Relaxed structures from a DFT study of 3C-SiC (F-43m) with Te on 3.7% of the C sites (1.8×10²¹ cm⁻³); periodic array of neutral dopants, at the undoped r2SCAN lattice

They can include metastable forms, forms that only their symmetry keeps from distorting, and reference structures, such as a clean host or a free molecule. Many lattices were held, and may come from another functional.

A doped cell (Si27C26Te), relaxed in r2SCAN on the undoped crystal's lattice:
{"group": "F-43m", "cell": {"a": 13.07}, "sites": [["C", "16e", 0.0834, 0.0834, 0.4166], ["C", "16e", 0.0838, 0.0838, 0.0838], ["C", "24g", 0.0833, 0.25, 0.25], ["C", "48h", 0.0805, 0.0805, 0.7488], ["Si", "4b", 0, 0, 0.5], ["Si", "16e", 0.1467, 0.1467, 0.8533], ["Si", "16e", 0.1668, 0.1668, 0.1668], ["Si", "24f", 0, 0, 0.1661], ["Si", "48h", 0.0011, 0.1665, 0.3335], ["Te", "4d", 0.25, 0.25, 0.75]]}
